Relaxed structures: NiCuAl

The outermost plane of Al on both faces of a (110) film of NiCuAl was replaced by Ga, In or Sn. The film has 18 atoms in its cell. They relaxed, at the in-plane lattice that an earlier step gave it.

A (110) film of NiCuAl, about 12 Å thick, relaxed in PBEsol:
18
Lattice="4.6089 -0.0231 0 -1.829 3.6994 0 0 0 23.273" pbc="T T F"
Al 3.657 1.808 6.388
Cu 1.224 0.605 6.484
Ni 1.585 3.085 6.6
Ni 2.496 1.234 8.534
Cu 0.313 2.457 8.554
Al 2.751 3.662 8.555
Cu 1.243 0.615 10.605
Al 3.654 1.807 10.601
Ni 1.584 3.085 10.61
Ni 2.499 1.236 12.663
Cu 0.329 2.464 12.668
Al 2.74 3.656 12.672
Cu 1.228 0.607 14.719
Al 3.665 1.812 14.718
Ni 1.581 3.084 14.739
Ni 2.499 1.236 16.673
Cu 0.309 2.455 16.789
Al 2.743 3.658 16.885

A (110) film of NiCuAl, about 12 Å thick, relaxed in r2SCAN:
18
Lattice="4.6089 -0.0231 0 -1.829 3.6994 0 0 0 23.273" pbc="T T F"
Al 3.656 1.808 6.392
Cu 1.225 0.605 6.472
Ni 1.587 3.086 6.589
Ni 2.495 1.233 8.534
Cu 0.314 2.457 8.547
Al 2.75 3.661 8.547
Cu 1.241 0.614 10.604
Al 3.655 1.807 10.599
Ni 1.584 3.085 10.608
Ni 2.499 1.236 12.665
Cu 0.327 2.463 12.669
Al 2.741 3.657 12.674
Cu 1.229 0.608 14.726
Al 3.664 1.812 14.726
Ni 1.58 3.083 14.739
Ni 2.502 1.237 16.684
Cu 0.31 2.455 16.801
Al 2.742 3.657 16.881

A (110) film of NiCuAl, about 12 Å thick, with Ga for the outermost Al, relaxed in PBEsol:
18
Lattice="4.6089 -0.0231 0 -1.829 3.6994 0 0 0 23.4965" pbc="T T F"
Ga 3.657 1.808 6.451
Cu 1.212 0.599 6.601
Ni 1.609 3.097 6.71
Ni 2.49 1.231 8.641
Cu 0.315 2.458 8.652
Al 2.75 3.661 8.684
Cu 1.243 0.615 10.723
Al 3.652 1.806 10.708
Ni 1.58 3.083 10.722
Ni 2.494 1.233 12.774
Cu 0.329 2.464 12.773
Al 2.737 3.655 12.789
Cu 1.229 0.608 14.844
Al 3.664 1.812 14.812
Ni 1.575 3.081 14.855
Ni 2.523 1.248 16.787
Cu 0.298 2.449 16.895
Ga 2.743 3.658 17.046

A (110) film of NiCuAl, about 12 Å thick, with Ga for the outermost Al, relaxed in r2SCAN:
18
Lattice="4.6089 -0.0231 0 -1.829 3.6994 0 0 0 23.4965" pbc="T T F"
Ga 3.656 1.808 6.442
Cu 1.213 0.6 6.59
Ni 1.613 3.099 6.7
Ni 2.489 1.23 8.639
Cu 0.315 2.458 8.645
Al 2.748 3.661 8.68
Cu 1.242 0.614 10.722
Al 3.652 1.806 10.705
Ni 1.58 3.083 10.722
Ni 2.494 1.233 12.775
Cu 0.327 2.464 12.775
Al 2.738 3.655 12.791
Al 3.663 1.811 14.817
Cu 1.23 0.608 14.852
Ni 1.574 3.08 14.858
Ni 2.527 1.25 16.796
Cu 0.299 2.449 16.906
Ga 2.742 3.657 17.054

A (110) film of NiCuAl, about 12 Å thick, with In for the outermost Al, relaxed in PBEsol:
18
Lattice="4.6089 -0.0231 0 -1.829 3.6994 0 0 0 23.4965" pbc="T T F"
In 3.688 1.823 6.093
Cu 1.265 0.625 6.622
Ni 1.565 3.075 6.717
Ni 2.487 1.23 8.659
Cu 0.298 2.449 8.656
Al 2.744 3.659 8.674
Cu 1.239 0.613 10.726
Al 3.647 1.803 10.715
Ni 1.574 3.08 10.715
Ni 2.489 1.231 12.781
Cu 0.324 2.462 12.77
Al 2.733 3.653 12.782
Cu 1.213 0.6 14.841
Al 3.659 1.809 14.822
Ni 1.573 3.08 14.837
Ni 2.479 1.226 16.779
Cu 0.35 2.475 16.875
In 2.774 3.673 17.404

A (110) film of NiCuAl, about 12 Å thick, with In for the outermost Al, relaxed in r2SCAN:
18
Lattice="4.6089 -0.0231 0 -1.829 3.6994 0 0 0 23.4965" pbc="T T F"
In 3.688 1.824 6.063
Cu 1.264 0.625 6.617
Ni 1.573 3.08 6.708
Cu 0.297 2.449 8.643
Ni 2.486 1.229 8.657
Al 2.741 3.657 8.675
Cu 1.237 0.612 10.725
Al 3.648 1.804 10.711
Ni 1.573 3.08 10.715
Ni 2.487 1.23 12.781
Cu 0.323 2.461 12.771
Al 2.734 3.653 12.785
Al 3.656 1.807 14.822
Ni 1.572 3.079 14.839
Cu 1.212 0.599 14.854
Ni 2.487 1.23 16.788
Cu 0.349 2.475 16.88
In 2.774 3.673 17.434

A (110) film of NiCuAl, about 12 Å thick, with Sn for the outermost Al, relaxed in PBEsol:
18
Lattice="4.6089 -0.0231 0 -1.829 3.6994 0 0 0 23.4965" pbc="T T F"
Sn 3.681 1.82 6.153
Cu 1.252 0.619 6.575
Ni 1.569 3.078 6.711
Ni 2.503 1.237 8.611
Cu 0.302 2.451 8.674
Al 2.753 3.663 8.684
Cu 1.241 0.614 10.719
Al 3.635 1.797 10.714
Ni 1.571 3.079 10.715
Ni 2.486 1.229 12.782
Cu 0.327 2.463 12.777
Al 2.721 3.647 12.782
Cu 1.217 0.602 14.823
Al 3.668 1.814 14.813
Ni 1.588 3.087 14.886
Ni 2.484 1.228 16.786
Cu 0.337 2.469 16.922
Sn 2.766 3.669 17.344

A (110) film of NiCuAl, about 12 Å thick, with Sn for the outermost Al, relaxed in r2SCAN:
18
Lattice="4.6089 -0.0231 0 -1.829 3.6994 0 0 0 23.4965" pbc="T T F"
Sn 3.68 1.82 6.129
Cu 1.252 0.619 6.572
Ni 1.576 3.081 6.703
Ni 2.503 1.237 8.61
Cu 0.301 2.451 8.662
Al 2.752 3.662 8.682
Cu 1.24 0.613 10.72
Al 3.636 1.798 10.713
Ni 1.569 3.078 10.711
Ni 2.484 1.228 12.786
Cu 0.326 2.463 12.777
Al 2.721 3.647 12.784
Cu 1.216 0.601 14.835
Al 3.666 1.813 14.814
Ni 1.588 3.087 14.886
Ni 2.49 1.231 16.794
Cu 0.337 2.468 16.924
Sn 2.766 3.669 17.368
